Crystal record: BaYNiF7 (C2/c)

The starting structure is that of BaCuInF7 (C2/c), with Cu replaced by Ni, and In replaced by Y.

VASP relaxed the atoms and the lattice in PBE+U, with PBE PAW potentials (F, Ni_pv, Y_sv, Ba_sv_GW), a 520 eV cutoff, Gaussian smearing of 0.05 eV, U = 6.2 eV on Ni d and 4×4×4 k-points along the computed cell's own vectors. r2SCAN was run once at that geometry, with no U, from the same starting spins. The spins are collinear and spin–orbit coupling is left out, so no moment has an orbital part. An atom's moment is the part within a sphere round it, so the atoms' moments needn't add up to the cell's. In a test, such moments on V to Ni lay typically 0.2 to 0.4 μB from measured ordered moments. In a test, a search of spin orders like the one below ended with antiparallel spins for three in four known antiferromagnets, and with parallel ones for seven in eight ferromagnets.

Computing times, on virtual CPUs of a shared Intel Xeon server
Method | k-points | Work | Runs | Total CPU time
PBE+U (VASP) | 4×4×4 | 1 cell of 20 atoms, relaxed | 3 | 4.2 h
r2SCAN (VASP) | 4×4×4 | 1 cell of 20 atoms, fixed geometry | 1 | 1.9 h
A total includes any relaxation, mostly from another method's geometry, and further runs for band edges, spin states, other properties or references, whose cells and meshes can differ.

A machine-learned potential finds that the relaxed structure, once disturbed, distorts and gains about 23 meV per atom or more. The PBE+U formation energy is against the pure elements, each relaxed by the same method but with no U on Ni. It includes the fitted corrections of Wang et al. (2021) that the Materials Project uses: −0.462 eV for each F and −2.541 eV for each Ni. In a test on known compounds, such values lay typically 0.05 eV per atom from measured enthalpies, and over 0.18 in one case of ten. It doesn't show whether the crystal is stable against other compounds.

The crystal is monoclinic, C2/c (No. 15), with a = 10.021 Å, b = 9.856 Å, c = 7.564 Å, β = 128.6°. These and the sites are of the conventional cell, and the computed one has 20 atoms.

Element | Site | Position | Spin moment in PBE+U (μB) | Spin moment in r2SCAN (μB)
F | 8f | 0.2967, 0.3780, 0.3052 | 0.02 | 0.04
F | 4e | 0, 0.1155, 1/4 | 0.03 | 0.05
F | 8f | 0.1504, 0.1474, 0.0467 | 0.02 | 0.04
F | 8f | 0.0777, 0.3925, 0.4697 | 0.00 | 0.00
Ni | 4a | 0, 0, 0 | 1.84 | 1.76
Y | 4d | 1/4, 3/4, 0 | 0.00 | 0.00
Ba | 4e | 0, 0.6418, 1/4 | 0.00 | 0.00

Property | Method and value
Net spin moment of the 20-atom cell | PBE+U gives 4.00 μB, r2SCAN gives 4.00 μB
Formation energy | PBE+U gives −3.690 eV/atom
Volume | PBE+U gives 14.60 Å³ per atom

In PBE+U the state given has parallel spins, and a gap at the computed k-points. Its spins started with sizes of 3 μB on Ni. The crystal was first relaxed from a start with parallel spins, and one other pattern of signs was then tried at that geometry. The first state is the one given. The other had antiparallel spins that cancel, and lay within 1 meV per atom of Ni of it, above or below. So small a difference leaves the true order open. The relaxation kept the symmetry of the atoms and their starting spins. Any distortions of under 0.02 Å were then averaged out.